Relaxed structures: Y2Ga2AlInN6

One point defect at a time was put into Y2Ga2AlInN6: N vacancy (site 4 of 6); N vacancy (site 6 of 6); Y vacancy (site 1 of 2). The perfect cell has 36 atoms. Its lattice was held, and the atoms relaxed.

A neutral N vacancy (site 4 of 6) in Y2Ga2AlInN6 (P1), 36-atom cell, spin-polarized, relaxed in PBE:
35
Lattice="5.221 2.9823 -5.3693 0.0097 -6.0124 -5.3866 -5.2401 3.0048 -5.3756" pbc="T T T"
N 0.145 1.988 -13.009
N 1.76 -0.842 -12.685
Ga 1.767 -0.985 -10.718
Y 0.029 1.916 -10.674
Al -1.819 -1.042 -10.602
N -0.095 -1.803 -10.346
N 3.245 -2.201 -10.18
N -1.965 0.8 -10.186
N -0.075 4.203 -10.237
N -3.238 -2.136 -10.008
N 1.98 0.874 -10.013
Ga -3.423 -2.002 -8.019
In -1.818 0.977 -7.984
Ga 1.824 0.966 -8.028
In 3.462 -2.212 -7.914
Y 0.02 -1.902 -7.934
Y -0.124 4.133 -7.924
N 0.149 -4.107 -7.554
N 0.118 1.911 -7.568
N 1.871 -0.842 -7.295
N -3.426 2.169 -7.254
N -1.922 -1.042 -7.247
N 3.259 1.976 -7.205
Al -1.803 -1.034 -5.358
Ga 1.781 -0.977 -5.341
Ga -3.463 2.009 -5.307
Al 3.412 1.964 -5.319
Y 0.018 -4.104 -5.198
Y 0.059 1.887 -5.241
N -0.051 -1.791 -4.957
N -1.936 0.813 -4.804
N 2.019 0.858 -4.582
Y -0.033 -1.822 -2.621
In -1.828 0.992 -2.609
Ga 1.9 1.001 -2.561

A neutral N vacancy (site 6 of 6) in Y2Ga2AlInN6 (P1), 36-atom cell, spin-polarized, relaxed in PBE:
35
Lattice="5.221 2.9823 -5.3693 0.0097 -6.0124 -5.3866 -5.2401 3.0048 -5.3756" pbc="T T T"
N 0.087 1.939 -13.127
N -1.859 -1.066 -12.568
N 1.72 -0.84 -12.624
Al -1.773 -1.081 -10.678
Ga 1.746 -1.025 -10.673
Y 0.052 1.868 -10.726
N -0.071 4.163 -10.406
N -0.052 -1.851 -10.153
N -1.933 0.798 -10.214
N 3.26 -2.232 -10.143
N -3.203 -2.162 -9.978
N 1.987 0.853 -10
Y -0.019 4.088 -8.066
In 3.35 -2.071 -7.959
Ga -3.386 -2.046 -8.006
In -1.826 0.971 -8.031
Ga 1.799 1 -8.037
Y -0.031 -1.99 -7.865
N 0.091 1.903 -7.605
N 1.77 -0.808 -7.273
N -3.403 2.234 -7.293
N -1.941 -1.022 -7.216
N 3.222 2.045 -7.234
Al 3.392 1.959 -5.361
Al -1.807 -1.033 -5.317
Ga 1.777 -0.991 -5.312
Y 0.041 1.894 -5.3
Ga -3.418 2.016 -5.344
Y 0.04 -4.121 -4.973
N -0.051 -1.829 -4.923
N -1.935 0.813 -4.789
N 1.998 0.863 -4.61
Ga 1.815 1.062 -2.616
Y -0.049 -1.78 -2.536
In -1.674 1.146 -2.531

A neutral Y vacancy (site 1 of 2) in Y2Ga2AlInN6 (P1), 36-atom cell, spin-polarized, relaxed in PBE:
35
Lattice="5.221 2.9823 -5.3693 0.0097 -6.0124 -5.3866 -5.2401 3.0048 -5.3756" pbc="T T T"
N 0.095 1.836 -12.886
N 1.814 -0.845 -12.689
N -2.018 -1 -12.594
Al -1.836 -1.001 -10.706
Ga 1.785 -0.966 -10.713
N -0.054 -1.721 -10.573
Y 0.032 1.865 -10.602
N 3.335 -2.166 -10.256
N -0.057 4.178 -10.262
N -1.967 0.812 -10.123
N -3.272 -2.094 -10.035
N 2.004 0.851 -9.943
In 3.399 -2.052 -8.083
Ga -3.441 -2.042 -8.077
Ga 1.755 0.977 -7.976
In -1.718 0.915 -7.94
Y -0.071 4.099 -7.881
N 0.108 -4.241 -7.777
N 0.126 1.912 -7.472
N -3.374 2.143 -7.277
N 1.968 -0.765 -7.182
N 3.286 1.913 -7.212
N -2.115 -1.003 -7.128
Y 0.073 -3.969 -5.512
Al -1.777 -1.041 -5.269
Ga 1.756 -0.986 -5.263
Ga -3.473 2.033 -5.32
Al 3.452 1.954 -5.331
Y 0.041 1.995 -4.96
N -0.047 -1.757 -4.827
N -1.971 0.822 -4.814
N 2.046 0.877 -4.618
Ga 1.839 0.922 -2.661
In -1.862 0.928 -2.631
Y 0.009 -1.933 -2.538
